Relaxed structures: NaTlCdTe2

In NaTlCdTe2, every Te atom was replaced by S or Se. Each began in the structure of NaTlCdTe2, and the atoms and the lattice relaxed within its symmetry.

NaTlCdTe2 (C2/m), relaxed in optB88-vdW (SIESTA):
{"group": "C2/m", "cell": {"a": 18.029, "b": 4.83, "c": 8.77, "beta": 118.3}, "sites": [["Cd", "4i", 0.0614, 0.5, 0.7253], ["Na", "4i", 0.0743, 0, 0.2349], ["Te", "4i", 0.1214, 0, 0.9381], ["Te", "4i", 0.124, 0.5, 0.4749], ["Tl", "4i", 0.2497, 0, 0.7544]]}

NaTlCdS2 (C2/m), relaxed in optB88-vdW (SIESTA):
{"group": "C2/m", "cell": {"a": 16.961, "b": 4.363, "c": 7.921, "beta": 117.42}, "sites": [["Cd", "4i", 0.0624, 0.5, 0.729], ["Na", "4i", 0.0755, 0, 0.2349], ["S", "4i", 0.1139, 0, 0.9315], ["S", "4i", 0.1145, 0.5, 0.4668], ["Tl", "4i", 0.245, 0, 0.749]]}

NaTlCdSe2 (C2/m), relaxed in r2SCAN (our DFT code):
{"group": "C2/m", "cell": {"a": 17.464, "b": 4.5, "c": 8.3, "beta": 118.02}, "sites": [["Cd", "4i", 0.0614, 0.5, 0.7254], ["Na", "4i", 0.079, 0, 0.2353], ["Se", "4i", 0.1135, 0, 0.9271], ["Se", "4i", 0.1161, 0.5, 0.4715], ["Tl", "4i", 0.242, 0, 0.7516]]}

NaTlCdSe2 (C2/m), relaxed in optB88-vdW (SIESTA):
{"group": "C2/m", "cell": {"a": 17.378, "b": 4.541, "c": 8.211, "beta": 117.64}, "sites": [["Cd", "4i", 0.062, 0.5, 0.7273], ["Na", "4i", 0.0742, 0, 0.2353], ["Se", "4i", 0.1167, 0, 0.9352], ["Se", "4i", 0.1181, 0.5, 0.4684], ["Tl", "4i", 0.247, 0, 0.7518]]}

NaTlCdSe2 (C2/m), held on the lattice of NaTlCdTe2, relaxed in PBEsol (our DFT code):
{"group": "C2/m", "cell": {"a": 17.499, "b": 4.769, "c": 8.854, "beta": 119.45}, "sites": [["Cd", "4i", 0.0572, 0.5, 0.7198], ["Na", "4i", 0.0907, 0, 0.256], ["Se", "4i", 0.1037, 0, 0.9056], ["Se", "4i", 0.1196, 0.5, 0.4923], ["Tl", "4i", 0.23, 0, 0.7604]]}

NaTlCdSe2 (C2/m), held on the lattice of NaTlCdTe2, relaxed in r2SCAN (our DFT code):
{"group": "C2/m", "cell": {"a": 18.196, "b": 4.808, "c": 8.869, "beta": 118.59}, "sites": [["Cd", "4i", 0.056, 0.5, 0.7194], ["Na", "4i", 0.0844, 0, 0.247], ["Se", "4i", 0.1004, 0, 0.9025], ["Se", "4i", 0.1139, 0.5, 0.4841], ["Tl", "4i", 0.2221, 0, 0.749]]}

NaTlCdSe2 (C2/m), held on the lattice of NaTlCdTe2, relaxed in optB88-vdW (SIESTA):
{"group": "C2/m", "cell": {"a": 18.038, "b": 4.829, "c": 8.769, "beta": 118.28}, "sites": [["Cd", "4i", 0.0587, 0.5, 0.7229], ["Na", "4i", 0.0797, 0, 0.2451], ["Se", "4i", 0.1074, 0, 0.9176], ["Se", "4i", 0.1153, 0.5, 0.4779], ["Tl", "4i", 0.2324, 0, 0.7537]]}
